Relaxed structures: In5AlP6

A uniaxial stress strained In5AlP6 along [001]. Positive strain is tensile. The atoms and the rest of the lattice relaxed, so that the only stress is the imposed one.

In5AlP6 (Cm), relaxed in r2SCAN (VASP):
{"group": "Cm", "cell": {"a": 13.666, "b": 4.121, "c": 11.665, "beta": 115.24}, "sites": [["Al", "2a", 0.1677, 0.5, 0.3337], ["In", "2a", 0.0011, 0, 0.4948], ["In", "2a", 0.0016, 0, 0.0063], ["In", "2a", 0.1657, 0.5, 0.8335], ["In", "2a", 0.3315, 0, 0.6604], ["In", "2a", 0.3325, 0, 0.1717], ["P", "2a", 0.0103, 0.5, 0.3717], ["P", "2a", 0.1657, 0, 0.7069], ["P", "2a", 0.1676, 0, 0.2235], ["P", "2a", 0.3272, 0.5, 0.528], ["P", "2a", 0.3313, 0.5, 0.0443], ["P", "2a", 0.4977, 0, 0.8751]]}

In5AlP6 (Cm), -1.5% uniaxial strain along [001], relaxed in r2SCAN (VASP):
{"group": "Cm", "cell": {"a": 13.688, "b": 4.142, "c": 11.49, "beta": 114.8}, "sites": [["Al", "2a", 0.1677, 0.5, 0.3336], ["In", "2a", 0.0011, 0, 0.4947], ["In", "2a", 0.0015, 0, 0.0064], ["In", "2a", 0.1657, 0.5, 0.8336], ["In", "2a", 0.3315, 0, 0.6602], ["In", "2a", 0.3325, 0, 0.1719], ["P", "2a", 0.0103, 0.5, 0.3716], ["P", "2a", 0.1658, 0, 0.707], ["P", "2a", 0.1675, 0, 0.2237], ["P", "2a", 0.3273, 0.5, 0.5277], ["P", "2a", 0.3313, 0.5, 0.0445], ["P", "2a", 0.4977, 0, 0.8751]]}

In5AlP6 (Cm), -1.5% uniaxial strain along [001], relaxed in PBEsol (VASP):
{"group": "Cm", "cell": {"a": 13.639, "b": 4.13, "c": 11.441, "beta": 114.78}, "sites": [["Al", "2a", 0.1677, 0.5, 0.3334], ["In", "2a", 0.0011, 0, 0.4949], ["In", "2a", 0.0015, 0, 0.0062], ["In", "2a", 0.1657, 0.5, 0.8336], ["In", "2a", 0.3317, 0, 0.6604], ["In", "2a", 0.3324, 0, 0.1718], ["P", "2a", 0.0098, 0.5, 0.3717], ["P", "2a", 0.1659, 0, 0.7071], ["P", "2a", 0.1674, 0, 0.2232], ["P", "2a", 0.3277, 0.5, 0.5283], ["P", "2a", 0.3314, 0.5, 0.0445], ["P", "2a", 0.4977, 0, 0.8751]]}

In5AlP6 (Cm), +1.5% uniaxial strain along [001], relaxed in r2SCAN (VASP):
{"group": "Cm", "cell": {"a": 13.646, "b": 4.099, "c": 11.84, "beta": 115.68}, "sites": [["Al", "2a", 0.3323, 0, 0.6662], ["In", "2a", 0.1674, 0.5, 0.8284], ["In", "2a", 0.1685, 0.5, 0.3394], ["In", "2a", 0.3343, 0, 0.1666], ["In", "2a", 0.4984, 0.5, 0.9937], ["In", "2a", 0.499, 0.5, 0.5051], ["P", "2a", 0.0022, 0.5, 0.1249], ["P", "2a", 0.1688, 0, 0.9559], ["P", "2a", 0.1728, 0, 0.4718], ["P", "2a", 0.3323, 0.5, 0.7766], ["P", "2a", 0.3344, 0.5, 0.2933], ["P", "2a", 0.4897, 0, 0.6281]]}

In5AlP6 (Cm), +1.5% uniaxial strain along [001], relaxed in PBEsol (VASP):
{"group": "Cm", "cell": {"a": 13.594, "b": 4.086, "c": 11.789, "beta": 115.68}, "sites": [["Al", "2a", 0.3323, 0, 0.6665], ["In", "2a", 0.1675, 0.5, 0.8285], ["In", "2a", 0.1684, 0.5, 0.3393], ["In", "2a", 0.3343, 0, 0.1666], ["In", "2a", 0.4984, 0.5, 0.9939], ["In", "2a", 0.4991, 0.5, 0.505], ["P", "2a", 0.0022, 0.5, 0.1249], ["P", "2a", 0.1686, 0, 0.9559], ["P", "2a", 0.1725, 0, 0.4712], ["P", "2a", 0.3324, 0.5, 0.7772], ["P", "2a", 0.3343, 0.5, 0.2932], ["P", "2a", 0.4902, 0, 0.628]]}

In5AlP6 (Cm), +3% uniaxial strain along [001], relaxed in r2SCAN (VASP):
{"group": "Cm", "cell": {"a": 13.629, "b": 4.079, "c": 12.015, "beta": 116.12}, "sites": [["Al", "2a", 0.1678, 0.5, 0.3339], ["In", "2a", 0.0009, 0, 0.4949], ["In", "2a", 0.0017, 0, 0.0063], ["In", "2a", 0.1657, 0.5, 0.8333], ["In", "2a", 0.3315, 0, 0.6607], ["In", "2a", 0.3326, 0, 0.1714], ["P", "2a", 0.0103, 0.5, 0.372], ["P", "2a", 0.1655, 0, 0.7066], ["P", "2a", 0.1678, 0, 0.2233], ["P", "2a", 0.3271, 0.5, 0.5284], ["P", "2a", 0.3312, 0.5, 0.0439], ["P", "2a", 0.4979, 0, 0.8752]]}

In5AlP6 (Cm), +3% uniaxial strain along [001], relaxed in PBEsol (VASP):
{"group": "Cm", "cell": {"a": 13.576, "b": 4.065, "c": 11.963, "beta": 116.12}, "sites": [["Al", "2a", 0.1677, 0.5, 0.3336], ["In", "2a", 0.0009, 0, 0.4951], ["In", "2a", 0.0017, 0, 0.006], ["In", "2a", 0.1657, 0.5, 0.8334], ["In", "2a", 0.3316, 0, 0.6609], ["In", "2a", 0.3326, 0, 0.1713], ["P", "2a", 0.0098, 0.5, 0.3722], ["P", "2a", 0.1656, 0, 0.7067], ["P", "2a", 0.1677, 0, 0.2226], ["P", "2a", 0.3275, 0.5, 0.529], ["P", "2a", 0.3313, 0.5, 0.0439], ["P", "2a", 0.4979, 0, 0.8752]]}

In5AlP6 (Cm), +3% uniaxial strain along [001], other dimensions held, relaxed in r2SCAN (VASP):
{"group": "Cm", "cell": {"a": 13.741, "b": 4.121, "c": 12.015, "beta": 115.9}, "sites": [["Al", "2a", 0.1677, 0.5, 0.334], ["In", "2a", 0.0011, 0, 0.495], ["In", "2a", 0.0016, 0, 0.0061], ["In", "2a", 0.1657, 0.5, 0.8334], ["In", "2a", 0.3314, 0, 0.6606], ["In", "2a", 0.3327, 0, 0.1714], ["P", "2a", 0.0102, 0.5, 0.372], ["P", "2a", 0.1655, 0, 0.7067], ["P", "2a", 0.1678, 0, 0.2232], ["P", "2a", 0.3272, 0.5, 0.5284], ["P", "2a", 0.3313, 0.5, 0.044], ["P", "2a", 0.4979, 0, 0.8751]]}

In5AlP6 (Cm), +3% uniaxial strain along [001], other dimensions held, relaxed in PBEsol (VASP):
{"group": "Cm", "cell": {"a": 13.69, "b": 4.107, "c": 11.963, "beta": 115.89}, "sites": [["Al", "2a", 0.1677, 0.5, 0.3338], ["In", "2a", 0.001, 0, 0.4951], ["In", "2a", 0.0015, 0, 0.0059], ["In", "2a", 0.1658, 0.5, 0.8334], ["In", "2a", 0.3315, 0, 0.6608], ["In", "2a", 0.3326, 0, 0.1713], ["P", "2a", 0.0097, 0.5, 0.3722], ["P", "2a", 0.1657, 0, 0.7068], ["P", "2a", 0.1677, 0, 0.2226], ["P", "2a", 0.3275, 0.5, 0.529], ["P", "2a", 0.3314, 0.5, 0.044], ["P", "2a", 0.4979, 0, 0.8751]]}
